Relaxed structures: TiNb2Mo3

Films of TiNb2Mo3 were cut with (010) or (100) faces. Each has the bulk's composition, and bare surfaces. Indices refer to the conventional cell of the ordered crystal (Cmm2). The in-plane lattice was held at the bulk's, and all atoms relaxed.

The (010) surface of TiNb2Mo3 (Cmm2), 11.3 Å film, relaxed in r2SCAN:
30
Lattice="3.1944 0 0 0 13.6649 0 0 0 22.0098" pbc="T T F"
Ti 0 6.518 6.405
Nb 0 11.587 6.462
Mo 1.597 0.119 6.616
Mo 0 2.326 6.624
Mo 1.597 4.448 6.58
Nb 1.597 9.124 6.558
Ti 1.597 6.713 8.641
Nb 0 9.084 8.695
Nb 1.597 11.483 8.72
Mo 0 0.109 8.762
Mo 1.597 2.318 8.757
Mo 0 4.512 8.778
Mo 1.597 0.125 11.005
Mo 0 2.306 11.005
Mo 1.597 4.487 11.005
Ti 0 6.682 11.005
Nb 1.597 9.041 11.005
Nb 0 11.49 11.005
Mo 0 0.109 13.248
Mo 0 4.512 13.232
Mo 1.597 2.318 13.253
Nb 0 9.084 13.314
Nb 1.597 11.483 13.29
Ti 1.597 6.713 13.369
Mo 1.597 0.119 15.394
Mo 0 2.326 15.386
Mo 1.597 4.448 15.43
Nb 1.597 9.124 15.452
Nb 0 11.587 15.548
Ti 0 6.518 15.605

The (010) surface of TiNb2Mo3 (Cmm2), 11.3 Å film, relaxed in PBEsol:
30
Lattice="3.1704 0 0 0 13.5354 0 0 0 22.0098" pbc="T T F"
Ti 0 6.509 6.463
Nb 0 11.449 6.497
Mo 1.585 0.115 6.643
Mo 1.585 4.423 6.621
Nb 1.585 9.038 6.557
Mo 0 2.301 6.651
Ti 1.585 6.654 8.679
Nb 0 8.99 8.705
Nb 1.585 11.358 8.734
Mo 0 0.095 8.777
Mo 1.585 2.293 8.774
Mo 0 4.475 8.794
Mo 1.585 0.109 11.005
Mo 0 2.28 11.005
Mo 1.585 4.454 11.005
Ti 0 6.637 11.005
Nb 1.585 8.953 11.005
Nb 0 11.359 11.005
Mo 0 0.095 13.233
Mo 1.585 2.293 13.236
Mo 0 4.475 13.216
Ti 1.585 6.654 13.331
Nb 0 8.99 13.304
Nb 1.585 11.358 13.275
Mo 1.585 0.115 15.367
Mo 0 2.301 15.358
Mo 1.585 4.423 15.389
Ti 0 6.509 15.547
Nb 1.585 9.038 15.453
Nb 0 11.449 15.513

The (100) surface of TiNb2Mo3 (Cmm2), 9.5 Å film, relaxed in r2SCAN:
36
Lattice="13.6649 0 0 0 4.541 0 0 0 20.9259" pbc="T T F"
Ti 6.653 0 6.537
Nb 11.508 0 6.511
Nb 9.127 2.271 6.508
Mo 2.013 0 6.644
Mo 0.438 2.271 6.625
Mo 4.514 2.271 6.69
Nb 9.067 0 7.948
Mo 4.494 0 8.032
Ti 6.664 2.271 8.032
Nb 11.481 2.271 7.999
Mo 0.066 0 8.109
Mo 2.358 2.271 8.127
Ti 6.698 0 9.615
Nb 11.427 0 9.618
Nb 9.046 2.271 9.579
Mo 2.315 0 9.672
Mo 0.094 2.271 9.671
Mo 4.523 2.271 9.722
Mo 4.523 0 11.204
Mo 0.094 0 11.255
Nb 9.046 0 11.347
Mo 2.315 2.271 11.253
Ti 6.698 2.271 11.311
Nb 11.427 2.271 11.308
Mo 2.358 0 12.799
Mo 0.066 2.271 12.817
Ti 6.664 0 12.894
Nb 11.481 0 12.927
Mo 4.494 2.271 12.893
Nb 9.067 2.271 12.978
Mo 4.514 0 14.236
Mo 0.438 0 14.301
Mo 2.013 2.271 14.282
Nb 9.127 0 14.418
Ti 6.653 2.271 14.389
Nb 11.508 2.271 14.415

The (100) surface of TiNb2Mo3 (Cmm2), 9.5 Å film, relaxed in PBEsol:
36
Lattice="13.5354 0 0 0 4.5049 0 0 0 20.9259" pbc="T T F"
Nb 11.417 0 6.53
Nb 9.05 2.252 6.536
Ti 6.587 0 6.569
Mo 0.418 2.252 6.64
Mo 1.996 0 6.666
Mo 4.464 2.252 6.722
Nb 8.985 0 7.972
Nb 11.367 2.252 8.018
Mo 0.049 0 8.129
Mo 4.455 0 8.056
Mo 2.336 2.252 8.145
Ti 6.621 2.252 8.056
Ti 6.642 0 9.622
Nb 11.31 0 9.625
Nb 8.96 2.252 9.586
Mo 2.289 0 9.671
Mo 0.083 2.252 9.669
Mo 4.488 2.252 9.723
Mo 4.488 0 11.203
Mo 0.083 0 11.257
Nb 8.96 0 11.34
Mo 2.289 2.252 11.255
Ti 6.642 2.252 11.304
Nb 11.31 2.252 11.3
Mo 2.336 0 12.781
Mo 0.049 2.252 12.797
Ti 6.621 0 12.87
Nb 11.367 0 12.908
Mo 4.455 2.252 12.87
Nb 8.985 2.252 12.954
Mo 4.464 0 14.204
Mo 0.418 0 14.285
Mo 1.996 2.252 14.26
Nb 9.05 0 14.39
Ti 6.587 2.252 14.357
Nb 11.417 2.252 14.396
